Relaxed structures: RhBiS2

One point defect at a time was put into RhBiS2: Bi-on-S antisite; S-on-Rh antisite; Rh-on-Bi antisite. The perfect cell has 28 atoms. Its lattice was held, and the atoms relaxed.

RhBiS2 (R-3m), relaxed in PBEsol:
{"group": "R-3m", "cell": {"a": 3.513, "c": 23.907}, "sites": [["Bi", "3a", 0, 0, 0], ["Rh", "3b", 0, 0, 0.5], ["S", "6c", 0, 0, 0.1175]]}

A neutral Bi-on-S antisite in RhBiS2 (R-3m), 28-atom cell, relaxed in r2SCAN:
28
Lattice="-7.0744 6.1266 0 -8.843 -3.0633 0 3.5372 4.0844 8.049" pbc="T T T"
Bi -5.401 3.352 0.002
Bi -6.603 0.373 0.055
Bi -7.127 6.021 2.463
S -7.092 -0.005 2.849
S -8.923 2.98 2.845
S -3.624 -0.063 2.861
S -12.389 2.981 2.857
S -5.307 2.993 2.869
S -1.824 3.04 2.856
Rh -0.039 2.06 4.018
Rh -8.975 5.001 4.045
Rh -7.104 2.013 4.057
Rh -3.56 1.969 4.064
Rh -12.441 5.036 4.059
Rh -5.271 5.013 4.059
Rh -1.81 5.041 4.088
S -5.363 0.955 5.214
S -7.133 4.073 5.214
S -8.827 7.064 5.19
S -5.394 7.072 5.201
S -10.733 4.008 5.339
S -0.01 4.104 5.327
S -3.495 3.997 5.372
Bi -4.839 1.886 7.721
Bi 0.141 3.922 8.026
Bi -7.324 4.014 8.002
Bi -5.335 7.028 7.993
Bi -8.737 7.097 7.971

A neutral Bi-on-S antisite in RhBiS2 (R-3m), 28-atom cell, relaxed in PBEsol:
28
Lattice="-7.0256 6.0844 0 -8.7821 -3.0422 0 3.5128 4.0563 7.969" pbc="T T T"
Bi -3.032 -0.246 0.049
Bi -11.014 -0.015 0.045
Bi -8.9 2.725 0.038
Bi -5.653 3.59 0.091
Bi -6.175 0.493 0.354
Bi -7.173 5.793 1.966
S -3.559 -0.097 2.833
S -5.331 2.985 2.843
S -1.794 2.955 2.804
S -6.99 -0.069 2.86
S -12.321 2.947 2.854
S -8.85 2.927 2.86
Rh -0.018 1.867 3.937
Rh -7.069 1.941 4.032
Rh -3.547 1.956 3.974
Rh -12.3 4.967 4.042
Rh -8.839 4.98 4.031
Rh -5.347 5.034 4.026
Rh -1.802 4.95 4.053
S -8.791 7.015 5.128
S -5.295 0.946 5.208
S -0.016 3.893 5.184
S -10.571 3.956 5.243
S -7.088 3.997 5.186
S -3.613 3.961 5.187
S -5.326 7.019 5.177
Bi -4.763 2.492 7.504
Bi -8.768 7.187 7.964

A neutral S-on-Rh antisite in RhBiS2 (R-3m), 28-atom cell, relaxed in r2SCAN:
{"group": "R-3", "cell": {"a": 9.359, "c": 24.147}, "sites": [["Bi", "3b", 0, 0, 0.5], ["Bi", "18f", 0.0474, 0.8072, 0.1695], ["Rh", "18f", 0.0491, 0.8094, 0.6667], ["S", "3a", 0, 0, 0], ["S", "6c", 0, 0, 0.3826], ["S", "18f", 0.0482, 0.8067, 0.0516], ["S", "18f", 0.0487, 0.8102, 0.2842]]}

A neutral S-on-Rh antisite in RhBiS2 (R-3m), 28-atom cell, relaxed in PBEsol:
{"group": "R-3", "cell": {"a": 9.294, "c": 23.907}, "sites": [["Bi", "3b", 0, 0, 0.5], ["Bi", "18f", 0.0471, 0.807, 0.1694], ["Rh", "18f", 0.0495, 0.8094, 0.6667], ["S", "3a", 0, 0, 0], ["S", "6c", 0, 0, 0.382], ["S", "18f", 0.0481, 0.8069, 0.0514], ["S", "18f", 0.0489, 0.8104, 0.2847]]}

A neutral Rh-on-Bi antisite in RhBiS2 (R-3m), 28-atom cell, relaxed in r2SCAN:
{"group": "R-3", "cell": {"a": 9.359, "c": 24.147}, "sites": [["Bi", "18f", 0.0404, 0.5748, 0.3341], ["Rh", "3a", 0, 0, 0], ["Rh", "3b", 0, 0, 0.5], ["Rh", "18f", 0.0478, 0.8098, 0.1658], ["S", "6c", 0, 0, 0.109], ["S", "18f", 0.046, 0.8059, 0.5495], ["S", "18f", 0.0508, 0.8098, 0.7843]]}

A neutral Rh-on-Bi antisite in RhBiS2 (R-3m), 28-atom cell, relaxed in PBEsol:
{"group": "R-3", "cell": {"a": 9.294, "c": 23.907}, "sites": [["Bi", "18f", 0.0416, 0.576, 0.3341], ["Rh", "3a", 0, 0, 0], ["Rh", "3b", 0, 0, 0.5], ["Rh", "18f", 0.0482, 0.8106, 0.1655], ["S", "6c", 0, 0, 0.1089], ["S", "18f", 0.0451, 0.8054, 0.5491], ["S", "18f", 0.0509, 0.8103, 0.7849]]}
